Relaxed structures: Ni3Si

In Ni3Si, every Si atom was replaced by Sn or Sb. Each began in the structure of Ni3Si, and the atoms and the lattice relaxed within its symmetry.

Ni3Sn (Pm-3m), relaxed in LDA (VASP):
{"group": "Pm-3m", "cell": {"a": 3.645}, "sites": [["Ni", "3c", 0, 0.5, 0.5], ["Sn", "1a", 0, 0, 0]]}

Ni3Sb (Pm-3m), relaxed in LDA (VASP):
{"group": "Pm-3m", "cell": {"a": 3.649}, "sites": [["Ni", "3c", 0, 0.5, 0.5], ["Sb", "1a", 0, 0, 0]]}

Ni3Sb (Pm-3m), relaxed in OFR2 (VASP):
{"group": "Pm-3m", "cell": {"a": 3.682}, "sites": [["Ni", "3c", 0, 0.5, 0.5], ["Sb", "1a", 0, 0, 0]]}

Ni3Sb (Pm-3m), relaxed in r2SCAN+rVV10 (our DFT code):
{"group": "Pm-3m", "cell": {"a": 3.679}, "sites": [["Ni", "3c", 0, 0.5, 0.5], ["Sb", "1a", 0, 0, 0]]}
